Relaxed structures: B2PAs

One point defect at a time was put into B2PAs: B vacancy; P interstitial; H interstitial. The perfect cell has 32 atoms. Its lattice was held, and the atoms relaxed.

A neutral B vacancy in B2PAs (P-4m2), 32-atom cell, spin-polarized, relaxed in r2SCAN (VASP):
{"group": "Fmm2", "cell": {"a": 13.169, "b": 13.169, "c": 9.324}, "sites": [["As", "8c", 0, 0.1193, 0.3754], ["As", "8c", 0, 0.1258, 0.8735], ["As", "16e", 0.2493, 0.1251, 0.3754], ["B", "4a", 0, 0, 0.0061], ["B", "8b", 0.25, 0.25, 0.0069], ["B", "8c", 0, 0.2472, 0.5065], ["B", "8d", 0.2484, 0, 0.0062], ["B", "16e", 0.1246, 0.1244, 0.2431], ["B", "16e", 0.1254, 0.125, 0.7429], ["P", "8d", 0.124, 0, 0.1242], ["P", "8d", 0.1318, 0, 0.6284], ["P", "16e", 0.1248, 0.2496, 0.6249]]}

A neutral B vacancy in B2PAs (P-4m2), 32-atom cell, spin-polarized, relaxed in PBEsol (GPAW):
{"group": "Fmm2", "cell": {"a": 13.139, "b": 13.139, "c": 9.3}, "sites": [["As", "8c", 0, 0.1155, 0.375], ["As", "8c", 0, 0.1269, 0.8738], ["As", "16e", 0.2492, 0.125, 0.3755], ["B", "4a", 0, 0, 0.0062], ["B", "8b", 0.25, 0.25, 0.0074], ["B", "8c", 0, 0.2452, 0.5071], ["B", "8d", 0.2494, 0, 0.0064], ["B", "16e", 0.1247, 0.1241, 0.2424], ["B", "16e", 0.1255, 0.1249, 0.7433], ["P", "8d", 0.1247, 0, 0.1234], ["P", "8d", 0.1293, 0, 0.6276], ["P", "16e", 0.1248, 0.2493, 0.6252]]}

A neutral P interstitial in B2PAs (P-4m2), 32-atom cell, relaxed in r2SCAN (VASP):
{"group": "C2", "cell": {"a": 13.169, "b": 9.324, "c": 9.312, "beta": 135.0}, "sites": [["As", "4c", 0.0003, 0.4918, 0.2569], ["As", "4c", 0.0008, 0.009, 0.7424], ["As", "4c", 0.2357, 0.4895, 0.2336], ["As", "4c", 0.2399, 0.0048, 0.2397], ["B", "4c", 0.1181, 0.8712, 0.9893], ["B", "4c", 0.1184, 0.628, 0.2469], ["B", "4c", 0.1192, 0.8705, 0.5037], ["B", "4c", 0.1196, 0.6281, 0.7363], ["B", "4c", 0.1204, 0.3575, 0.9921], ["B", "4c", 0.1242, 0.137, 0.2511], ["B", "4c", 0.1563, 0.3776, 0.5175], ["B", "4c", 0.1638, 0.1231, 0.8049], ["P", "2a", 0, 0.2461, 0], ["P", "2a", 0, 0.7495, 0], ["P", "2b", 0, 0.7485, 0.5], ["P", "4c", 0.1031, 0.2241, 0.582], ["P", "4c", 0.2342, 0.7489, 0.974], ["P", "4c", 0.2352, 0.7527, 0.4958]]}

A neutral P interstitial in B2PAs (P-4m2), 32-atom cell, relaxed in PBEsol (GPAW):
{"group": "C2", "cell": {"a": 13.139, "b": 9.3, "c": 9.291, "beta": 135.0}, "sites": [["As", "4c", 0.0001, 0.4931, 0.2561], ["As", "4c", 0.0001, 0.0099, 0.7403], ["As", "4c", 0.2339, 0.4875, 0.2318], ["As", "4c", 0.2391, 0.0056, 0.2377], ["B", "4c", 0.118, 0.8714, 0.9891], ["B", "4c", 0.119, 0.6287, 0.2468], ["B", "4c", 0.1193, 0.3563, 0.9899], ["B", "4c", 0.1196, 0.8705, 0.5041], ["B", "4c", 0.1205, 0.6286, 0.7384], ["B", "4c", 0.1243, 0.1373, 0.2516], ["B", "4c", 0.155, 0.3802, 0.5173], ["B", "4c", 0.1633, 0.1223, 0.8008], ["P", "2a", 0, 0.2455, 0], ["P", "2a", 0, 0.7502, 0], ["P", "2b", 0, 0.7484, 0.5], ["P", "4c", 0.1036, 0.2199, 0.5741], ["P", "4c", 0.2354, 0.7498, 0.9769], ["P", "4c", 0.2356, 0.7528, 0.4958]]}

A neutral H interstitial in B2PAs (P-4m2), 32-atom cell, spin-polarized, relaxed in r2SCAN (VASP):
33
Lattice="6.5845 0 4.6619 0 6.5845 4.6619 0 -6.5845 4.6619" pbc="T T T"
P 0.425 0 2.051
B 1.763 0 3.423
As 1.673 -1.645 4.64
As 1.673 1.645 4.64
B 0.065 -4.903 5.827
B 0.065 4.903 5.827
B 3.31 -4.915 5.897
B 0.02 -1.639 5.868
B 3.314 -1.645 5.883
B 0.02 1.639 5.868
B 3.314 1.645 5.883
B 3.31 4.915 5.897
P 0.03 -3.293 6.975
P 3.314 -3.289 6.985
P 0.009 0 6.976
P 3.228 0 6.991
P 0.03 3.293 6.975
P 3.314 3.289 6.985
H 5.644 0 7.57
B 1.681 -3.304 8.066
B 4.962 -3.291 8.086
B 1.618 0 8.075
B 1.681 3.304 8.066
B 4.962 3.291 8.086
B 4.639 0 8.283
As 4.969 -4.947 9.316
As 1.693 -1.672 9.277
As 4.929 -1.672 9.346
As 1.693 1.672 9.277
As 4.929 1.672 9.346
As 4.969 4.947 9.316
P 3.367 0 11.646
B 4.985 0 12.744

A neutral H interstitial in B2PAs (P-4m2), 32-atom cell, spin-polarized, relaxed in PBEsol (GPAW):
33
Lattice="6.5695 0 4.6502 0 6.5695 4.6502 0 -6.5695 4.6502" pbc="T T T"
P 0.428 0 2.042
B 1.758 0 3.418
As 1.669 -1.643 4.63
As 1.669 1.643 4.63
B 0.063 -4.889 5.813
B 0.063 4.889 5.813
B 3.301 -4.905 5.884
B 0.022 -1.636 5.855
B 3.307 -1.641 5.868
B 0.022 1.636 5.855
B 3.307 1.641 5.868
B 3.301 4.905 5.884
P 0.03 -3.284 6.958
P 3.308 -3.281 6.967
P 0.009 0 6.958
P 3.219 0 6.969
P 0.03 3.284 6.958
P 3.308 3.281 6.967
H 5.633 0 7.544
B 1.677 -3.297 8.044
B 1.677 3.297 8.044
B 4.952 -3.285 8.064
B 1.613 0 8.056
B 4.952 3.285 8.064
B 4.62 0 8.269
As 4.957 -4.935 9.291
As 1.691 -1.667 9.253
As 4.92 -1.672 9.324
As 1.691 1.667 9.253
As 4.92 1.672 9.324
As 4.957 4.935 9.291
P 3.358 0 11.614
B 4.973 0 12.712
